Ba4V6MoO16 (Fmm2)

The starting structure is that of Sr4Al6WO16 (I-43m), with Al replaced by V, Sr replaced by Ba, and W replaced by Mo.

Method
VASP relaxed the atoms and the lattice in PBE+U, with PBE PAW potentials (O, V_pv, Mo_pv, Ba_sv_GW), a 520 eV cutoff, Gaussian smearing of 0.05 eV, U = 3.25 eV on V d, U = 4.38 eV on Mo d and 3×3×3 k-points along the computed cell's own vectors. r2SCAN was run once at that geometry, with no U, from the same starting spins. The spins are collinear and spin–orbit coupling is left out, so no moment has an orbital part. An atom's moment is the part within a sphere round it, so the atoms' moments needn't add up to the cell's. In a test, such moments on V to Ni lay typically 0.2 to 0.4 μB from measured ordered moments. In a test, a search of spin orders like the one below ended with antiparallel spins for three in four known antiferromagnets, and with parallel ones for seven in eight ferromagnets.

Computing times, on virtual CPUs of a shared Intel Xeon server
Method | k-points | Work | Runs | Total CPU time
PBE+U (VASP) | 3×3×3 | 1 cell of 27 atoms, relaxed | 13 | 8.8 h
r2SCAN (VASP) | 3×3×3 | 1 cell of 27 atoms, fixed geometry | 1 | 2 h
A total includes any relaxation, mostly from another method's geometry, and further runs for band edges, spin states, other properties or references, whose cells and meshes can differ.

The relaxed crystal lies within 0.1 Å of the higher symmetry I-43m. In a test of crystals so near a higher symmetry, about one in twenty had stopped over 1 meV per atom short of its minimum. The PBE+U formation energy is against the pure elements, each relaxed by the same method but with no U on V or Mo. It includes the fitted corrections of Wang et al. (2021) that the Materials Project uses: −0.687 eV for each O, −1.700 eV for each V and −3.202 eV for each Mo. In a test on known compounds, such values lay typically 0.05 eV per atom from measured enthalpies, and over 0.18 in one case of ten. It doesn't show whether the crystal is stable against other compounds.

Results
Net spin moment of the 27-atom cell: PBE+U gives 0.00 μB, r2SCAN gives 0.00 μB
Formation energy: PBE+U gives −2.648 eV/atom
Volume: PBE+U gives 20.44 Å³ per atom

In PBE+U the state given has antiparallel spins that cancel, and a gap at the computed k-points. Its spins started with sizes of 3 μB on V. The crystal was first relaxed from a start with parallel spins, and two other patterns of signs were then tried at that geometry. The lower lay 4 meV per atom of V below the first state, so it was relaxed in its turn and is the one given. The first had parallel spins, with a net moment of 12.00 μB for this cell. So small a difference leaves the true order open. The relaxation kept the symmetry of the atoms and their starting spins. Any distortions of under 0.02 Å were then averaged out. The crystal started in the space group I-43m and ended in Fmm2. That change may belong to this one state at 0 K, and need not be seen in a sample.

Structure
The crystal is orthorhombic (Fmm2). Its 27-atom cell in JSON:
{"lattice_angstrom": [[-5.1673, 5.1673, 5.1662], [5.1673, -5.1673, 5.1662], [5.1674, 5.1674, -5.1662]], "species": ["O", "O", "O", "O", "O", "O", "O", "O", "O", "O", "O", "O", "O", "O", "O", "O", "V", "V", "V", "V", "V", "V", "Mo", "Ba", "Ba", "Ba", "Ba"], "fractional": [[0.0001, 0.656, 0.3277], [0.6711, 0.3446, 0.3445], [0.0001, 0.3266, 0.6555], [0.6728, 0.6728, 0.3273], [0.6724, 0.3283, 0.6723], [0.3266, 0.0001, 0.6555], [0.3455, 0.3455, 0.6727], [0.656, 0.0001, 0.3277], [0.658, 0.328, 0.0], [0.3446, 0.6711, 0.3445], [0.328, 0.658, 0.0], [0.8026, 0.8026, 0.802], [0.1987, 0.0007, 0.0], [0.0007, 0.1987, 0.0], [0.0006, 0.0006, 0.198], [0.3283, 0.6724, 0.6723], [0.2495, 0.4996, 0.7504], [0.7495, 0.2495, 0.5], [0.4996, 0.2495, 0.7504], [0.7492, 0.4991, 0.2496], [0.2495, 0.7495, 0.5], [0.4991, 0.7492, 0.2496], [0.0006, 0.0006, 0.0], [0.4846, 0.9985, 0.0], [0.9988, 0.9988, 0.4838], [0.515, 0.515, 0.5162], [0.9985, 0.4846, 0.0]]}

Spin moments in μB, in the same order of atoms:
PBE+U: 0.00 −0.01 −0.01 0.00 0.00 0.01 0.00 0.00 0.00 0.01 0.00 0.00 0.00 0.00 0.00 0.00 1.81 1.83 −1.81 1.81 −1.83 −1.81 0.00 0.00 0.00 0.00 0.00
r2SCAN: 0.00 −0.01 −0.01 0.00 0.00 0.01 0.00 0.00 0.00 0.01 0.00 0.00 0.00 0.00 0.00 0.00 1.70 1.73 −1.70 1.70 −1.73 −1.70 0.00 0.00 0.00 0.00 0.00